Relaxed structures: AlSiP

In AlSiP, a fraction x of the Si atoms was replaced by Ge. Every composition used one cell of 12 atoms with 4 of these sites, and the atoms and the lattice relaxed.

AlSiP (Cm), relaxed in LDA (VASP):
{"group": "Cm", "cell": {"a": 6.631, "b": 3.834, "c": 9.756, "beta": 103.11}, "sites": [["Al", "2a", 0.0555, 0.5, 0.6666], ["Al", "2a", 0.4999, 0.5, 0], ["P", "2a", 0.1375, 0.5, 0.9133], ["P", "2a", 0.3604, 0.5, 0.5809], ["Si", "2a", 0.0868, 0, 0.2597], ["Si", "2a", 0.2806, 0.5, 0.3415]]}

Al4Si3GeP4 (Cm), relaxed in PBEsol (our DFT code):
{"group": "Cm", "cell": {"a": 19.288, "b": 3.868, "c": 6.688, "beta": 96.62}, "sites": [["Al", "2a", 0.3331, 0.5, 0.2779], ["Al", "2a", 0.3343, 0, 0.7781], ["Al", "2a", 0.4992, 0.5, 0.0012], ["Al", "2a", 0.4998, 0, 0.4987], ["Ge", "2a", 0.1695, 0.5, 0.8894], ["P", "2a", 0.2907, 0, 0.4306], ["P", "2a", 0.2927, 0.5, 0.9303], ["P", "2a", 0.4562, 0.5, 0.32], ["P", "2a", 0.4575, 0, 0.8186], ["Si", "2a", 0.1285, 0, 0.0484], ["Si", "2a", 0.1293, 0.5, 0.5369], ["Si", "2a", 0.1714, 0, 0.3907]]}

Al4Si3GeP4 (Cm), relaxed in HSE06 (our DFT code):
{"group": "Cm", "cell": {"a": 19.31, "b": 3.871, "c": 6.703, "beta": 96.64}, "sites": [["Al", "2a", 0.3332, 0.5, 0.2779], ["Al", "2a", 0.3342, 0, 0.778], ["Al", "2a", 0.4992, 0.5, 0.001], ["Al", "2a", 0.4997, 0, 0.4986], ["Ge", "2a", 0.1697, 0.5, 0.8895], ["P", "2a", 0.2906, 0, 0.4306], ["P", "2a", 0.2927, 0.5, 0.9306], ["P", "2a", 0.4561, 0.5, 0.3196], ["P", "2a", 0.4573, 0, 0.8183], ["Si", "2a", 0.1286, 0, 0.0485], ["Si", "2a", 0.1293, 0.5, 0.5373], ["Si", "2a", 0.1714, 0, 0.3907]]}

Al2SiGeP2 (Cm), relaxed in r2SCAN (our DFT code):
{"group": "Cm", "cell": {"a": 6.728, "b": 3.889, "c": 9.89, "beta": 103.12}, "sites": [["Al", "2a", 0.0007, 0, 0.0021], ["Al", "2a", 0.4439, 0, 0.3318], ["Ge", "2a", 0.2199, 0, 0.6596], ["P", "2a", 0.1379, 0, 0.4141], ["P", "2a", 0.3622, 0, 0.0862], ["Si", "2a", 0.4146, 0.5, 0.7441]]}

Al2SiGeP2 (Cm), relaxed in PBEsol (our DFT code):
{"group": "Cm", "cell": {"a": 6.717, "b": 3.884, "c": 9.872, "beta": 103.12}, "sites": [["Al", "2a", 0.0008, 0, 0.0021], ["Al", "2a", 0.4439, 0, 0.3317], ["Ge", "2a", 0.2198, 0, 0.6596], ["P", "2a", 0.1379, 0, 0.4141], ["P", "2a", 0.3623, 0, 0.086], ["Si", "2a", 0.4146, 0.5, 0.7443]]}

Al2SiGeP2 (Cm), relaxed in LDA (VASP):
{"group": "Cm", "cell": {"a": 6.679, "b": 3.862, "c": 9.822, "beta": 103.12}, "sites": [["Al", "2a", 0.0006, 0, 0.002], ["Al", "2a", 0.4439, 0, 0.3318], ["Ge", "2a", 0.22, 0, 0.6596], ["P", "2a", 0.1379, 0, 0.4143], ["P", "2a", 0.3622, 0, 0.0861], ["Si", "2a", 0.4147, 0.5, 0.7442]]}

Al2SiGeP2 (Cm), relaxed in r2SCAN+D3(BJ) (our DFT code):
{"group": "Cm", "cell": {"a": 6.7, "b": 3.873, "c": 9.851, "beta": 103.11}, "sites": [["Al", "2a", 0.0561, 0.5, 0.6683], ["Al", "2a", 0.4993, 0.5, 0.9979], ["Ge", "2a", 0.2801, 0.5, 0.3404], ["P", "2a", 0.1378, 0.5, 0.9138], ["P", "2a", 0.3621, 0.5, 0.5859], ["Si", "2a", 0.0854, 0, 0.2558]]}

Al2SiGeP2 (started in Cm), relaxed in HSE06 (our DFT code):
{"group": "R3m", "cell": {"a": 3.887, "c": 28.881}, "sites": [["Al", "3a", 0, 0, 0.0007], ["Al", "3a", 0, 0, 0.4439], ["Ge", "3a", 0, 0, 0.2198], ["P", "3a", 0, 0, 0.138], ["P", "3a", 0, 0, 0.3621], ["Si", "3a", 0, 0, 0.9147]]}

Al4SiGe3P4 (Cm), relaxed in PBEsol (our DFT code):
{"group": "Cm", "cell": {"a": 19.399, "b": 3.898, "c": 6.74, "beta": 96.64}, "sites": [["Al", "2a", 0.3341, 0.5, 0.2786], ["Al", "2a", 0.3342, 0, 0.7776], ["Al", "2a", 0.4969, 0.5, 0.9993], ["Al", "2a", 0.4995, 0, 0.4997], ["Ge", "2a", 0.1264, 0, 0.0415], ["Ge", "2a", 0.1707, 0, 0.393], ["Ge", "2a", 0.1713, 0.5, 0.8876], ["P", "2a", 0.2932, 0, 0.431], ["P", "2a", 0.2937, 0.5, 0.931], ["P", "2a", 0.4568, 0, 0.8182], ["P", "2a", 0.4569, 0.5, 0.3204], ["Si", "2a", 0.1284, 0.5, 0.5429]]}

Al4SiGe3P4 (Cm), relaxed in HSE06 (our DFT code):
{"group": "Cm", "cell": {"a": 19.43, "b": 3.901, "c": 6.756, "beta": 96.66}, "sites": [["Al", "2a", 0.3341, 0.5, 0.2786], ["Al", "2a", 0.3342, 0, 0.7776], ["Al", "2a", 0.497, 0.5, 0.9992], ["Al", "2a", 0.4993, 0, 0.4996], ["Ge", "2a", 0.1266, 0, 0.0419], ["Ge", "2a", 0.1708, 0, 0.3932], ["Ge", "2a", 0.1714, 0.5, 0.8875], ["P", "2a", 0.2931, 0, 0.4313], ["P", "2a", 0.2936, 0.5, 0.931], ["P", "2a", 0.4567, 0, 0.8179], ["P", "2a", 0.4568, 0.5, 0.3199], ["Si", "2a", 0.1285, 0.5, 0.543]]}

AlGeP (Cm), relaxed in r2SCAN (our DFT code):
{"group": "Cm", "cell": {"a": 6.774, "b": 3.916, "c": 9.932, "beta": 103.15}, "sites": [["Al", "2a", 0.0016, 0, 0.0047], ["Al", "2a", 0.4439, 0, 0.3317], ["Ge", "2a", 0.2189, 0, 0.6566], ["Ge", "2a", 0.4151, 0.5, 0.7458], ["P", "2a", 0.1374, 0, 0.4124], ["P", "2a", 0.3624, 0, 0.0866]]}

AlGeP (Cm), relaxed in PBEsol (our DFT code):
{"group": "Cm", "cell": {"a": 6.765, "b": 3.912, "c": 9.915, "beta": 103.17}, "sites": [["Al", "2a", 0.0561, 0.5, 0.6683], ["Al", "2a", 0.4983, 0.5, 0.995], ["Ge", "2a", 0.0848, 0, 0.2539], ["Ge", "2a", 0.2812, 0.5, 0.3435], ["P", "2a", 0.1375, 0.5, 0.9135], ["P", "2a", 0.3628, 0.5, 0.5879]]}

AlGeP (Cm), relaxed in LDA (VASP):
{"group": "Cm", "cell": {"a": 6.722, "b": 3.888, "c": 9.857, "beta": 103.16}, "sites": [["Al", "2a", 0.0562, 0.5, 0.6683], ["Al", "2a", 0.4986, 0.5, 0.9956], ["Ge", "2a", 0.0846, 0, 0.2541], ["Ge", "2a", 0.2808, 0.5, 0.3431], ["P", "2a", 0.1377, 0.5, 0.9136], ["P", "2a", 0.3627, 0.5, 0.5875]]}

AlGeP (Cm), relaxed in HSE06 (our DFT code):
{"group": "Cm", "cell": {"a": 6.781, "b": 3.916, "c": 9.932, "beta": 103.16}, "sites": [["Al", "2a", 0.0017, 0, 0.0051], ["Al", "2a", 0.4439, 0, 0.3317], ["Ge", "2a", 0.2188, 0, 0.6563], ["Ge", "2a", 0.4151, 0.5, 0.7457], ["P", "2a", 0.1374, 0, 0.4123], ["P", "2a", 0.3623, 0, 0.0869]]}
